Relaxed structures: PdAgZn2

In PdAgZn2, every Pd atom was replaced by Li, Cu or Pt. Each began in the structure of PdAgZn2, and the atoms and the lattice relaxed within its symmetry.

PdAgZn2 (Fm-3m), relaxed in N12 (VASP):
{"group": "Fm-3m", "cell": {"a": 6.174}, "sites": [["Ag", "4b", 0, 0, 0.5], ["Pd", "4a", 0, 0, 0], ["Zn", "8c", 0.25, 0.25, 0.25]]}

PdAgZn2 (Fm-3m), relaxed in WC (GPAW):
{"group": "Fm-3m", "cell": {"a": 6.142}, "sites": [["Ag", "4b", 0, 0, 0.5], ["Pd", "4a", 0, 0, 0], ["Zn", "8c", 0.25, 0.25, 0.25]]}

PdAgZn2 (Fm-3m), relaxed in revTPSS (VASP):
{"group": "Fm-3m", "cell": {"a": 6.104}, "sites": [["Ag", "4b", 0, 0, 0.5], ["Pd", "4a", 0, 0, 0], ["Zn", "8c", 0.25, 0.25, 0.25]]}

PdAgZn2 (Fm-3m), relaxed in HISS (our DFT code):
{"group": "Fm-3m", "cell": {"a": 6.203}, "sites": [["Ag", "4b", 0, 0, 0.5], ["Pd", "4a", 0, 0, 0], ["Zn", "8c", 0.25, 0.25, 0.25]]}

PdAgZn2 (Fm-3m), relaxed in AM05 (SIESTA):
{"group": "Fm-3m", "cell": {"a": 6.111}, "sites": [["Ag", "4b", 0, 0, 0.5], ["Pd", "4a", 0, 0, 0], ["Zn", "8c", 0.25, 0.25, 0.25]]}

LiAgZn2 (Fm-3m), relaxed in r2SCAN (our DFT code):
{"group": "Fm-3m", "cell": {"a": 6.175}, "sites": [["Ag", "4b", 0, 0, 0.5], ["Li", "4a", 0, 0, 0], ["Zn", "8c", 0.25, 0.25, 0.25]]}

LiAgZn2 (Fm-3m), relaxed in N12 (VASP):
{"group": "Fm-3m", "cell": {"a": 6.179}, "sites": [["Ag", "4b", 0, 0, 0.5], ["Li", "4a", 0, 0, 0], ["Zn", "8c", 0.25, 0.25, 0.25]]}

LiAgZn2 (Fm-3m), relaxed in WC (GPAW):
{"group": "Fm-3m", "cell": {"a": 6.152}, "sites": [["Ag", "4b", 0, 0, 0.5], ["Li", "4a", 0, 0, 0], ["Zn", "8c", 0.25, 0.25, 0.25]]}

LiAgZn2 (Fm-3m), relaxed in revTPSS (VASP):
{"group": "Fm-3m", "cell": {"a": 6.099}, "sites": [["Ag", "4b", 0, 0, 0.5], ["Li", "4a", 0, 0, 0], ["Zn", "8c", 0.25, 0.25, 0.25]]}

LiAgZn2 (Fm-3m), relaxed in HSE06 (our DFT code):
{"group": "Fm-3m", "cell": {"a": 6.245}, "sites": [["Ag", "4b", 0, 0, 0.5], ["Li", "4a", 0, 0, 0], ["Zn", "8c", 0.25, 0.25, 0.25]]}

LiAgZn2 (Fm-3m), relaxed in HISS (our DFT code):
{"group": "Fm-3m", "cell": {"a": 6.232}, "sites": [["Ag", "4b", 0, 0, 0.5], ["Li", "4a", 0, 0, 0], ["Zn", "8c", 0.25, 0.25, 0.25]]}

LiAgZn2 (Fm-3m), relaxed in AM05 (SIESTA):
{"group": "Fm-3m", "cell": {"a": 6.099}, "sites": [["Ag", "4b", 0, 0, 0.5], ["Li", "4a", 0, 0, 0], ["Zn", "8c", 0.25, 0.25, 0.25]]}

CuAgZn2 (Fm-3m), unstable to distortion according to a learned potential, relaxed in PBEsol (our DFT code):
{"group": "Fm-3m", "cell": {"a": 6.045}, "sites": [["Ag", "4b", 0, 0, 0.5], ["Cu", "4a", 0, 0, 0], ["Zn", "8c", 0.25, 0.25, 0.25]]}

CuAgZn2 (Fm-3m), unstable to distortion according to a learned potential, relaxed in N12 (VASP):
{"group": "Fm-3m", "cell": {"a": 6.1}, "sites": [["Ag", "4b", 0, 0, 0.5], ["Cu", "4a", 0, 0, 0], ["Zn", "8c", 0.25, 0.25, 0.25]]}

CuAgZn2 (Fm-3m), unstable to distortion according to a learned potential, relaxed in WC (GPAW):
{"group": "Fm-3m", "cell": {"a": 6.059}, "sites": [["Ag", "4b", 0, 0, 0.5], ["Cu", "4a", 0, 0, 0], ["Zn", "8c", 0.25, 0.25, 0.25]]}

CuAgZn2 (Fm-3m), unstable to distortion according to a learned potential, relaxed in revTPSS (VASP):
{"group": "Fm-3m", "cell": {"a": 6.009}, "sites": [["Ag", "4b", 0, 0, 0.5], ["Cu", "4a", 0, 0, 0], ["Zn", "8c", 0.25, 0.25, 0.25]]}

CuAgZn2 (Fm-3m), unstable to distortion according to a learned potential, relaxed in HSE06 (our DFT code):
{"group": "Fm-3m", "cell": {"a": 6.156}, "sites": [["Ag", "4b", 0, 0, 0.5], ["Cu", "4a", 0, 0, 0], ["Zn", "8c", 0.25, 0.25, 0.25]]}

CuAgZn2 (Fm-3m), unstable to distortion according to a learned potential, relaxed in HISS (our DFT code):
{"group": "Fm-3m", "cell": {"a": 6.137}, "sites": [["Ag", "4b", 0, 0, 0.5], ["Cu", "4a", 0, 0, 0], ["Zn", "8c", 0.25, 0.25, 0.25]]}

CuAgZn2 (Fm-3m), unstable to distortion according to a learned potential, relaxed in AM05 (SIESTA):
{"group": "Fm-3m", "cell": {"a": 6.037}, "sites": [["Ag", "4b", 0, 0, 0.5], ["Cu", "4a", 0, 0, 0], ["Zn", "8c", 0.25, 0.25, 0.25]]}

PtAgZn2 (Fm-3m), relaxed in PBEsol (our DFT code):
{"group": "Fm-3m", "cell": {"a": 6.144}, "sites": [["Ag", "4b", 0, 0, 0.5], ["Pt", "4a", 0, 0, 0], ["Zn", "8c", 0.25, 0.25, 0.25]]}

PtAgZn2 (Fm-3m), relaxed in N12 (VASP):
{"group": "Fm-3m", "cell": {"a": 6.176}, "sites": [["Ag", "4b", 0, 0, 0.5], ["Pt", "4a", 0, 0, 0], ["Zn", "8c", 0.25, 0.25, 0.25]]}

PtAgZn2 (Fm-3m), relaxed in WC (GPAW):
{"group": "Fm-3m", "cell": {"a": 6.157}, "sites": [["Ag", "4b", 0, 0, 0.5], ["Pt", "4a", 0, 0, 0], ["Zn", "8c", 0.25, 0.25, 0.25]]}

PtAgZn2 (Fm-3m), relaxed in revTPSS (VASP):
{"group": "Fm-3m", "cell": {"a": 6.119}, "sites": [["Ag", "4b", 0, 0, 0.5], ["Pt", "4a", 0, 0, 0], ["Zn", "8c", 0.25, 0.25, 0.25]]}

PtAgZn2 (Fm-3m), relaxed in HSE06 (our DFT code):
{"group": "Fm-3m", "cell": {"a": 6.219}, "sites": [["Ag", "4b", 0, 0, 0.5], ["Pt", "4a", 0, 0, 0], ["Zn", "8c", 0.25, 0.25, 0.25]]}

PtAgZn2 (Fm-3m), relaxed in HISS (our DFT code):
{"group": "Fm-3m", "cell": {"a": 6.201}, "sites": [["Ag", "4b", 0, 0, 0.5], ["Pt", "4a", 0, 0, 0], ["Zn", "8c", 0.25, 0.25, 0.25]]}

PtAgZn2 (Fm-3m), relaxed in AM05 (SIESTA):
{"group": "Fm-3m", "cell": {"a": 6.134}, "sites": [["Ag", "4b", 0, 0, 0.5], ["Pt", "4a", 0, 0, 0], ["Zn", "8c", 0.25, 0.25, 0.25]]}

CuAgZn2 (Fm-3m), held on the lattice of PdAgZn2, relaxed in r2SCAN (our DFT code):
{"group": "Fm-3m", "cell": {"a": 6.167}, "sites": [["Ag", "4b", 0, 0, 0.5], ["Cu", "4a", 0, 0, 0], ["Zn", "8c", 0.25, 0.25, 0.25]]}

CuAgZn2 (Fm-3m), held on the lattice of PdAgZn2, relaxed in PBEsol (our DFT code):
{"group": "Fm-3m", "cell": {"a": 6.129}, "sites": [["Ag", "4b", 0, 0, 0.5], ["Cu", "4a", 0, 0, 0], ["Zn", "8c", 0.25, 0.25, 0.25]]}

CuAgZn2 (Fm-3m), held on the lattice of PdAgZn2, relaxed in N12 (VASP):
{"group": "Fm-3m", "cell": {"a": 6.174}, "sites": [["Ag", "4b", 0, 0, 0.5], ["Cu", "4a", 0, 0, 0], ["Zn", "8c", 0.25, 0.25, 0.25]]}

CuAgZn2 (Fm-3m), held on the lattice of PdAgZn2, relaxed in WC (GPAW):
{"group": "Fm-3m", "cell": {"a": 6.142}, "sites": [["Ag", "4b", 0, 0, 0.5], ["Cu", "4a", 0, 0, 0], ["Zn", "8c", 0.25, 0.25, 0.25]]}

CuAgZn2 (Fm-3m), held on the lattice of PdAgZn2, relaxed in revTPSS (VASP):
{"group": "Fm-3m", "cell": {"a": 6.104}, "sites": [["Ag", "4b", 0, 0, 0.5], ["Cu", "4a", 0, 0, 0], ["Zn", "8c", 0.25, 0.25, 0.25]]}

CuAgZn2 (Fm-3m), held on the lattice of PdAgZn2, relaxed in HSE06 (our DFT code):
{"group": "Fm-3m", "cell": {"a": 6.217}, "sites": [["Ag", "4b", 0, 0, 0.5], ["Cu", "4a", 0, 0, 0], ["Zn", "8c", 0.25, 0.25, 0.25]]}

CuAgZn2 (Fm-3m), held on the lattice of PdAgZn2, relaxed in HISS (our DFT code):
{"group": "Fm-3m", "cell": {"a": 6.203}, "sites": [["Ag", "4b", 0, 0, 0.5], ["Cu", "4a", 0, 0, 0], ["Zn", "8c", 0.25, 0.25, 0.25]]}

CuAgZn2 (Fm-3m), held on the lattice of PdAgZn2, relaxed in AM05 (SIESTA):
{"group": "Fm-3m", "cell": {"a": 6.111}, "sites": [["Ag", "4b", 0, 0, 0.5], ["Cu", "4a", 0, 0, 0], ["Zn", "8c", 0.25, 0.25, 0.25]]}
